Tetragonal CaY2AlO from first principles

The starting structure is a calculated one from the Alexandria database (agm001620947).

How was it computed?
Structure relaxed by r2SCAN in our DFT code. Relaxed separately: the hybrid HSE06 (our DFT code).

Computing times, on virtual CPUs of a shared AMD EPYC server
Method | k-points | One run
r2SCAN (our DFT code) | 8×8×8 | 34 s on 1 CPU
LAK (VASP) | 8×8×8 | not given
SCAN+rVV10 (VASP) | 8×8×8 | not given
HSE06 (our DFT code) | 7×7×7 | 24 s on 4 CPUs
HSE12s (our DFT code) | 7×7×7 | 26 s on 4 CPUs
One run is the wall time to compute the 5-atom cell from scratch, at fixed geometry with those k-points, plus any analysis of its bands, orbitals and charges, which differs between methods.

The plasma energy is the unscreened one, from the bands' slopes on the Fermi surface, which was sampled on a fine grid of its own, and not on the k-mesh. It is not the plasmon's energy, which is shifted by transitions between bands. Among metals that have been measured, Drude fits to optical data mostly come within 10% of such values for simple and noble metals. They are up to about 40% lower for transition metals and their compounds, and lower still for strongly correlated ones. The mean over directions is a root mean square. The resistivity is only the part that phonons cause in a perfect, ordered crystal, by the Boltzmann equation with harmonic phonons and no thermal expansion. In tests, half of 74 compounds measured 1.1 to 2 times r2SCAN's value, or 1.2 to 2.1 times PBEsol's, in part from their defects. A quarter measured more, carbides often several times as much, and a few about a third less than was computed. Oxides are less sure: in IrO₂, both functionals give only about a quarter of a clean crystal's value. The mean over directions is the inverse of the mean conductivity, and is near a polycrystal's value. HSE06 tends to make a metal's bands too wide and its moments too large, so a GGA is often nearer to measurement.

What does the calculation predict?
Method | Formation energy (eV/atom) | Volume per atom (Å³) | Resistivity from phonons at 300 K (mean over directions), in μΩ cm | Drude plasma energy (mean over directions), in eV
r2SCAN | −1.480 | 21.26 | 28.6 | 3.07
HSE06 | −1.389 | 21.25 | n/a | n/a

It has no band gap in r2SCAN, and the states at the Fermi level are mainly Y d. It has none in HSE06 or HSE12s either.

What is known of its stability?
At 0 K, r2SCAN finds no imaginary vibration in a supercell of 135 atoms, though the machine-learned potential SevenNet-0 finds it unstable, with imaginary vibration at the zone centre (down to 108i cm⁻¹).

Where are the atoms?
data_CaY2AlO
_symmetry_space_group_name_H-M 'P4/mmm'
_symmetry_Int_Tables_number 123
_cell_length_a 4.75
_cell_length_b 4.75
_cell_length_c 4.712
_cell_angle_alpha 90
_cell_angle_beta 90
_cell_angle_gamma 90
loop_
_atom_site_label
_atom_site_fract_x
_atom_site_fract_y
_atom_site_fract_z
O1 0 0 0.5
Al1 0.5 0.5 0
Ca1 0 0 0
Y1 0 0.5 0.5